Relaxed structures: Fe9CoPd2

Biaxial strain was applied to Fe9CoPd2 in the (001) plane. Positive strain is tensile. The atoms and the rest of the lattice relaxed, so that the only stress is the imposed one.

Fe9CoPd2 (P4/mmm), spin-polarized, relaxed in PBEsol (VASP):
{"group": "P4/mmm", "cell": {"a": 3.996, "c": 8.972}, "sites": [["Co", "1a", 0, 0, 0], ["Fe", "1c", 0.5, 0.5, 0], ["Fe", "2e", 0, 0.5, 0.5], ["Fe", "2h", 0.5, 0.5, 0.3283], ["Fe", "4i", 0, 0.5, 0.1536], ["Pd", "2g", 0, 0, 0.3242]]}

Fe9CoPd2 (P4/mmm), -0.75% biaxial strain in the (001) plane, spin-polarized, relaxed in PBEsol (VASP):
{"group": "P4/mmm", "cell": {"a": 3.965, "c": 9.081}, "sites": [["Co", "1a", 0, 0, 0], ["Fe", "1c", 0.5, 0.5, 0], ["Fe", "2e", 0, 0.5, 0.5], ["Fe", "2h", 0.5, 0.5, 0.3277], ["Fe", "4i", 0, 0.5, 0.1532], ["Pd", "2g", 0, 0, 0.324]]}

Fe9CoPd2 (P4/mmm), +0.75% biaxial strain in the (001) plane, spin-polarized, relaxed in PBEsol (VASP):
{"group": "P4/mmm", "cell": {"a": 4.025, "c": 8.868}, "sites": [["Co", "1a", 0, 0, 0], ["Fe", "1c", 0.5, 0.5, 0], ["Fe", "2e", 0, 0.5, 0.5], ["Fe", "2h", 0.5, 0.5, 0.3289], ["Fe", "4i", 0, 0.5, 0.154], ["Pd", "2g", 0, 0, 0.3246]]}

Fe9CoPd2 (P4/mmm), +1.5% biaxial strain in the (001) plane, spin-polarized, relaxed in PBEsol (VASP):
{"group": "P4/mmm", "cell": {"a": 4.055, "c": 8.763}, "sites": [["Co", "1a", 0, 0, 0], ["Fe", "1c", 0.5, 0.5, 0], ["Fe", "2e", 0, 0.5, 0.5], ["Fe", "2h", 0.5, 0.5, 0.3295], ["Fe", "4i", 0, 0.5, 0.1544], ["Pd", "2g", 0, 0, 0.3254]]}

Fe9CoPd2 (P4/mmm), +1.5% biaxial strain in the (001) plane, other dimensions held, spin-polarized, relaxed in PBEsol (VASP):
{"group": "P4/mmm", "cell": {"a": 4.055, "c": 8.974}, "sites": [["Co", "1a", 0, 0, 0], ["Fe", "1c", 0.5, 0.5, 0], ["Fe", "2e", 0, 0.5, 0.5], ["Fe", "2h", 0.5, 0.5, 0.3288], ["Fe", "4i", 0, 0.5, 0.1537], ["Pd", "2g", 0, 0, 0.3243]]}
